Computed properties of Pb3Sc2Cr2As2O5 (I4/mmm)

This crystal was derived from Ba3Sc2Cr2As2O5 (I4/mmm) by replacing Ba by Pb.

How was it computed?
PBEsol: plane-wave DFT (VASP), gave the structure
SevenNet-l3i5: machine-learned potential, relaxed for itself

Computing times, on virtual CPUs of a shared AMD EPYC server
Method | k-points | One run
PBEsol (VASP) | 7×7×7 | not given
r2SCAN (VASP) | 7×7×7 | not given
HSE06 (VASP) | 4×4×4 | not given
SevenNet-l3i5 | n/a | under 1 s on 1 CPU
PBEsol+DMFT (w2dynamics) | 8×8×8 | 18 min on 8 CPUs
One run is the wall time to compute the 14-atom cell from scratch, at fixed geometry with those k-points, plus any analysis of its bands, orbitals and charges, which differs between methods. DMFT's k-points and times are for primitive cells, which can have fewer atoms, and one run covers its bands and all the iterations of its loop.

A machine-learned potential finds that this structure, once disturbed, distorts and gains at least 14 meV per atom. The density of states is a broadened average over interpolated bands, and can be 20% or more from the value at the Fermi level itself. Bulk Pb3Sc2Cr2As2O5 was computed with one antiparallel order, which can lower its symmetry. At its relaxed geometry under PBEsol, the parallel order ends about 80 meV per magnetic atom higher, and no other order was tried.

What does the calculation predict?
Method | Formation energy (eV/atom) | Volume per atom (Å³) | Density of states within 0.4 eV of E_F (states/eV per atom)
PBEsol | −1.508 | 16.06 | 0.29
SevenNet-l3i5 | n/a | 16.68 | n/a

It has no band gap in PBEsol, and the states at the Fermi level are mainly Cr d. In Quantum ESPRESSO, PBEsol gives a density of states within 0.4 eV of E_F of 0.56 states/eV per atom. OFR2 in the program VASP has no result, as it failed a test of convergence. Dynamical mean-field theory (PBEsol+DMFT in w2dynamics; U = 5.7 eV and J = 0.7 eV on Cr d; a static U of 2 eV on As p and 8 eV on O p) describes the paramagnet at 600 K. Such results depend on U and J, and some true Mott insulators stay metals. The paramagnet is a bad metal, in which d electrons of Cr scatter too strongly to form quasiparticles, so it has no mass enhancement. It has unscreened d moments of up to 3.5 μB.

What is known of its stability?
At 0 K, SevenNet-l3i5 finds it unstable, with imaginary vibration at the zone centre (down to 89i cm⁻¹).

Where are the atoms?
The crystal is tetragonal (I4/mmm). Its primitive cell in extended XYZ format, in Å:
14
Lattice="0 -4.0581 0 0 0 -4.0581 13.6569 -2.029 2.029" pbc="T T T"
O 0 -2.029 -2.029
O 11.4 -4.058 -2.029
O 2.257 -2.029 0
O 11.4 -2.029 0
O 2.257 -4.058 -2.029
Sc 1.98 -2.029 -2.029
Sc 11.677 -4.058 0
Cr 6.828 -4.058 -2.029
Cr 6.828 -2.029 0
As 5.405 -2.029 -2.029
As 8.251 -4.058 0
Pb 0 0 0
Pb 9.838 -2.029 -2.029
Pb 3.819 -4.058 0